Relaxed structures: KSmS2

In KSmS2, one Sm atom in 7 was replaced by Ca, Y or Ce. All runs used one cell of 28 atoms, in which the atoms and the lattice relaxed.

Y substituting for Sm in KSmS2 (R-3m), 1 in 7, spin-polarized, relaxed in PBEsol:
{"group": "R-3", "cell": {"a": 10.828, "c": 21.6}, "sites": [["K", "3a", 0, 0, 0], ["K", "18f", 0.0463, 0.2375, 0.6669], ["S", "6c", 0, 0, 0.234], ["S", "18f", 0.046, 0.2332, 0.432], ["S", "18f", 0.0482, 0.239, 0.9011], ["Sm", "18f", 0.0491, 0.2395, 0.1666], ["Y", "3b", 0, 0, 0.5]]}

Ce substituting for Sm in KSmS2 (R-3m), 1 in 7, spin-polarized, relaxed in PBEsol:
{"group": "R-3", "cell": {"a": 10.887, "c": 21.593}, "sites": [["Ce", "3b", 0, 0, 0.5], ["K", "3a", 0, 0, 0], ["K", "18f", 0.0471, 0.2396, 0.6673], ["S", "6c", 0, 0, 0.2357], ["S", "18f", 0.0457, 0.2312, 0.4325], ["S", "18f", 0.0479, 0.2388, 0.9014], ["Sm", "18f", 0.0466, 0.2362, 0.1668]]}
